Crystal record: Au4Ag4Si (I4/mmm)

This crystal was derived from Au4Ag4Sn (I4/mmm) by replacing Sn by Si.

We optimised the atoms and lattice with plane-wave r2SCAN in our DFT code, keeping the symmetry. For comparison we relaxed it with the hybrid HSE06 (our DFT code), PBEsol (our DFT code) and the machine-learned potential MACE-MPA-0.

Computing times, on virtual CPUs of a shared AMD EPYC server
Method | k-points | One run
r2SCAN (our DFT code) | 9×9×9 | 89 s on 1 CPU
PBEsol (our DFT code) | 9×9×9 | 96 s on 1 CPU
OFR2 (VASP) | 9×9×9 | not given
r2SCAN+SOC (our DFT code) | 9×9×9 | 1.9 min on 4 CPUs
HSE06 (our DFT code) | 9×9×9 | 47 s on 16 CPUs
MACE-MPA-0 | n/a | under 1 s on 1 CPU
One run is the wall time to compute the 9-atom cell from scratch, at fixed geometry with those k-points, plus any analysis of its bands, orbitals and charges, which differs between methods.

HSE06 tends to make a metal's bands too wide and its moments too large, so a GGA is often nearer to measurement. The density of states is a broadened average over interpolated bands, and can be 20% or more from the value at the Fermi level itself.

The crystal is tetragonal, I4/mmm (No. 139), with a = 9.347 Å, c = 3.526 Å. Its sites are Ag 8i (0, 0.337, 0); Si 2a (0, 0, 0); Au 8h (0.340, 0.340, 0).

Property | r2SCAN | HSE06 | PBEsol | MACE-MPA-0
Formation energy (eV/atom) | 0.041 | 0.042 | 0.005 | 0.025
Volume per atom (Å³) | 17.11 | 17.23 | 16.57 | 17.68
Bulk modulus (GPa) | n/a | n/a | n/a | 102
Density of states at E_F (states/eV per atom) | 0.27 | 0.21 | 0.29 | n/a

It has no band gap in r2SCAN. It has none in HSE06 either.

At 0 K, MACE-MPA-0 finds a vibration that is very soft or unstable. In r2SCAN it is unstable against its elements.